Relaxed structures: Rh

Films of Rh with (0001) faces were cut to different thicknesses. Each has the bulk's composition, and bare surfaces. The in-plane lattice was held at the bulk's, and all atoms relaxed.

The (0001) surface of Rh (P63/mmc), 4.3 Å film, relaxed in PBEsol (GPAW):
2
Lattice="2.6952 0 0 -1.3476 2.3341 0 0 0 15.1644" pbc="T T F"
Rh 0 1.556 6.532
Rh 1.348 0.778 8.632

The (0001) surface of Rh (P63/mmc), 6.5 Å film, relaxed in PBEsol (GPAW):
3
Lattice="2.6952 0 0 -1.3476 2.3341 0 0 0 17.3288" pbc="T T F"
Rh 0 1.556 6.517
Rh 1.348 0.778 8.664
Rh 0 1.556 10.812

The (0001) surface of Rh (P63/mmc), 8.7 Å film, relaxed in PBEsol (GPAW):
4
Lattice="2.6952 0 0 -1.3476 2.3341 0 0 0 19.4932" pbc="T T F"
Rh 0 1.556 6.526
Rh 1.348 0.778 8.669
Rh 0 1.556 10.824
Rh 1.348 0.778 12.967

The (0001) surface of Rh (P63/mmc), 10.8 Å film, relaxed in PBEsol (GPAW):
5
Lattice="2.6952 0 0 -1.3476 2.3341 0 0 0 21.6576" pbc="T T F"
Rh 0 1.556 6.528
Rh 1.348 0.778 8.665
Rh 0 1.556 10.829
Rh 1.348 0.778 12.993
Rh 0 1.556 15.13
